Crystal record: CoRh2Se3S (R-3m)

This crystal was modelled from CoRh2S4 (Fd-3m) by replacing 75% of the S by Se in an ordered pattern.

Our DFT code relaxed the cell in r2SCAN, with our DFT code's soft PAW datasets, plane waves to 500 eV, Gaussian smearing of 0.1 eV. A copy was also relaxed with PBEsol (our DFT code) and the machine-learned potential SevenNet-0.

Computing times, on virtual CPUs of a shared Intel Xeon server
Method | k-points | One run
r2SCAN (our DFT code) | 6×6×6 | 2.9 min on 6 CPUs
r2SCAN (VASP) | 6×6×6 | not given
PBEsol (our DFT code) | 6×6×6 | 2.5 min on 2 CPUs
r2SCAN (our DFT code, second run) | 6×6×6 | 6 min on 1 CPU
HSE06 (our DFT code) | 6×6×6 | 14 min on 12 CPUs
HSE03 (our DFT code) | 6×6×6 | 10 min on 12 CPUs
SevenNet-0 | n/a | under 1 s on 1 CPU
One run is the wall time to compute the 14-atom cell from scratch, at fixed geometry with those k-points, plus any analysis of its bands, orbitals and charges, which differs between methods.

The properties listed below are for a state with no moment on Co. The formation energy's elemental references include the S8 molecule.

The crystal is trigonal (R-3m). Its primitive cell in extended XYZ format, in Å:
14
Lattice="0 5.0059 5.0059 4.9768 0.0291 4.9768 5.0059 5.0059 0" pbc="T T T"
Se 8.739 8.807 8.739
Se 3.739 3.744 3.739
Se 3.739 6.273 6.268
Se 8.739 6.279 6.21
Se 6.21 6.279 8.739
Se 6.268 6.273 3.739
S 6.325 3.687 6.325
S 6.153 8.864 6.153
Co 7.39 7.628 7.39
Co 5.088 4.923 5.088
Rh 1.248 1.255 1.248
Rh 1.248 3.758 3.751
Rh 3.751 3.758 1.248
Rh 3.736 1.27 3.736

Formation energy (eV/atom): r2SCAN gives −0.428, PBEsol gives −0.417, SevenNet-0 gives −0.366
Volume per atom (Å³): r2SCAN gives 17.76, PBEsol gives 17.28, SevenNet-0 gives 18.46
Bulk modulus (GPa): PBEsol gives 136, SevenNet-0 gives 91
Shear modulus (GPa): PBEsol gives 40, SevenNet-0 gives 21
Debye temperature from elasticity (K): PBEsol gives 304, SevenNet-0 gives 224

It has no band gap in r2SCAN. It has none in HSE06 or HSE03 either.

At 0 K, PBEsol finds no imaginary vibration at the zone centre. Its r2SCAN energy of mixing from CoRh2S4 and CoRh2Se4 in the Fd-3m structure is +9 meV/atom.